Relaxed structures: BaTiO3

Biaxial strain was applied to BaTiO3 in the (001) plane. Positive strain is tensile. The atoms and the rest of the lattice relaxed, so that the only stress is the imposed one.

BaTiO3 (Amm2), +1.2% biaxial strain in the (001) plane, relaxed in LDA:
{"group": "Amm2", "cell": {"a": 3.97, "b": 5.655, "c": 5.564}, "sites": [["Ba", "2a", 0, 0, 0.9979], ["O", "2a", 0, 0, 0.5095], ["O", "4e", 0.5, 0.2464, 0.2629], ["Ti", "2b", 0.5, 0, 0.487]]}

BaTiO3 (Amm2), +2.4% biaxial strain in the (001) plane, relaxed in LDA:
{"group": "Amm2", "cell": {"a": 4.017, "b": 5.722, "c": 5.533}, "sites": [["Ba", "2a", 0, 0, 0.9974], ["O", "2a", 0, 0, 0.5092], ["O", "4e", 0.5, 0.2454, 0.264], ["Ti", "2b", 0.5, 0, 0.4856]]}

BaTiO3 (Amm2), +3.6% biaxial strain in the (001) plane, relaxed in LDA:
{"group": "Amm2", "cell": {"a": 4.065, "b": 5.789, "c": 5.506}, "sites": [["Ba", "2a", 0, 0, 0.9969], ["O", "2a", 0, 0, 0.5089], ["O", "4e", 0.5, 0.244, 0.2651], ["Ti", "2b", 0.5, 0, 0.4841]]}

BaTiO3 (Amm2), +3.6% biaxial strain in the (001) plane, other dimensions held, relaxed in LDA:
{"group": "Amm2", "cell": {"a": 4.065, "b": 5.789, "c": 5.598}, "sites": [["Ba", "2a", 0, 0, 0.9949], ["O", "2a", 0, 0, 0.5104], ["O", "4e", 0.5, 0.2428, 0.267], ["Ti", "2b", 0.5, 0, 0.4808]]}
